Relaxed structures: CdZnGa4O8

Biaxial strain was applied to CdZnGa4O8 in the (001) plane. Positive strain is tensile. Indices refer to the conventional cell of the ordered crystal (C2/m). On the hexagonal axes of the simpler crystal in which Zn and Ga aren't told apart, (001) is of the type {0001}. The atoms and the rest of the lattice relaxed, so that the only stress is the imposed one.

CdZnGa4O8 (C2/m), -1% biaxial strain in the (001) plane, relaxed in PBE (VASP):
{"group": "C2/m", "cell": {"a": 10.309, "b": 6.089, "c": 6.007, "beta": 123.7}, "sites": [["Cd", "2a", 0, 0, 0], ["Ga", "4f", 0.25, 0.25, 0.5], ["Ga", "4i", 0.1123, 0.5, 0.8586], ["O", "4i", 0.2391, 0.5, 0.7165], ["O", "4i", 0.2453, 0.5, 0.2521], ["O", "8j", 0.019, 0.2527, 0.2839], ["Zn", "2c", 0, 0, 0.5]]}

CdZnGa4O8 (C2/m), -0.5% biaxial strain in the (001) plane, relaxed in PBE (VASP):
{"group": "C2/m", "cell": {"a": 10.361, "b": 6.12, "c": 6.001, "beta": 123.95}, "sites": [["Cd", "2a", 0, 0, 0], ["Ga", "4f", 0.25, 0.25, 0.5], ["Ga", "4i", 0.1119, 0.5, 0.8577], ["O", "4i", 0.2392, 0.5, 0.7173], ["O", "4i", 0.2454, 0.5, 0.253], ["O", "8j", 0.0191, 0.253, 0.2839], ["Zn", "2c", 0, 0, 0.5]]}

CdZnGa4O8 (C2/m), +0.5% biaxial strain in the (001) plane, relaxed in PBE (VASP):
{"group": "C2/m", "cell": {"a": 10.465, "b": 6.181, "c": 5.99, "beta": 124.46}, "sites": [["Cd", "2a", 0, 0, 0], ["Ga", "4f", 0.25, 0.25, 0.5], ["Ga", "4i", 0.1111, 0.5, 0.8559], ["O", "4i", 0.2393, 0.5, 0.7188], ["O", "4i", 0.2457, 0.5, 0.2548], ["O", "8j", 0.0193, 0.2534, 0.2839], ["Zn", "2c", 0, 0, 0.5]]}

CdZnGa4O8 (C2/m), +1% biaxial strain in the (001) plane, relaxed in PBE (VASP):
{"group": "C2/m", "cell": {"a": 10.512, "b": 6.212, "c": 5.985, "beta": 124.67}, "sites": [["Cd", "2a", 0, 0, 0], ["Ga", "4e", 0.25, 0.25, 0], ["Ga", "4i", 0.1108, 0.5, 0.3664], ["O", "4i", 0.2394, 0.5, 0.7592], ["O", "4i", 0.2458, 0.5, 0.2359], ["O", "8j", 0.0194, 0.2536, 0.7549], ["Zn", "2c", 0, 0, 0.5]]}

CdZnGa4O8 (C2/m), +1% biaxial strain in the (001) plane, other dimensions held, relaxed in PBE (VASP):
{"group": "C2/m", "cell": {"a": 10.518, "b": 6.212, "c": 6.014, "beta": 124.47}, "sites": [["Cd", "2a", 0, 0, 0], ["Ga", "4f", 0.25, 0.25, 0.5], ["Ga", "4i", 0.1107, 0.5, 0.8552], ["O", "4i", 0.2394, 0.5, 0.7189], ["O", "4i", 0.2455, 0.5, 0.2548], ["O", "8j", 0.0195, 0.2533, 0.284], ["Zn", "2c", 0, 0, 0.5]]}
